Crystal record: Y2Bi2NCl (P3m1)

This crystal was modelled from Y2Bi2PCl (P3m1; itself made from Bi2Se by substitution) by replacing P by N.

How was it computed?
r2SCAN+D3(BJ): meta-GGA DFT (our DFT code), gave the structure
PBE+D3(BJ): plane-wave DFT (our DFT code), relaxed for itself

Computing times, on virtual CPUs of a shared Intel Xeon (Granite Rapids) server
Method | k-points | One run
r2SCAN+D3(BJ) (our DFT code) | 9×9×1 | 1.9 min on 1 CPU
r2SCAN+D3(BJ) (VASP) | 9×9×1 | not given
PBE+D3(BJ) (our DFT code) | 9×9×1 | 63 s on 1 CPU
r2SCAN+rVV10 (our DFT code) | 9×9×1 | 56 s on 1 CPU
One run is the wall time to compute the 12-atom cell from scratch, at fixed geometry with those k-points, plus any analysis of its bands, orbitals and charges, which differs between methods.

A machine-learned potential finds that this structure, once disturbed, distorts and gains at least 85 meV per atom. The density of states is a broadened average over interpolated bands, and can be 20% or more from the value at the Fermi level itself.

Where are the atoms?
data_Y2Bi2NCl
_symmetry_space_group_name_H-M 'P3m1'
_symmetry_Int_Tables_number 156
_cell_length_a 3.53
_cell_length_b 3.53
_cell_length_c 27.218
_cell_angle_alpha 90
_cell_angle_beta 90
_cell_angle_gamma 120
loop_
_atom_site_label
_atom_site_fract_x
_atom_site_fract_y
_atom_site_fract_z
N1 0.3333 0.6667 0.7712
N2 0 0 0.3948
Cl1 0.6667 0.3333 0.2326
Cl2 0 0 0.6613
Y1 0.6667 0.3333 0.4283
Y2 0.6667 0.3333 0.7273
Y3 0.6667 0.3333 0.9379
Y4 0 0 0.8266
Bi1 0.3333 0.6667 0.5311
Bi2 0.3333 0.6667 0.3191
Bi3 0.3333 0.6667 0.0343
Bi4 0 0 0.1355

What does the calculation predict?
Formation energy (eV/atom): r2SCAN+D3(BJ) gives −0.896, PBE+D3(BJ) gives −0.835
Volume per atom (Å³): r2SCAN+D3(BJ) gives 24.48, PBE+D3(BJ) gives 24.08
Density of states within 0.4 eV of E_F (states/eV per atom): r2SCAN+D3(BJ) gives 0.51, PBE+D3(BJ) gives 0.56

It has no band gap in r2SCAN+D3(BJ), and the states at the Fermi level are mainly Y d and Bi p.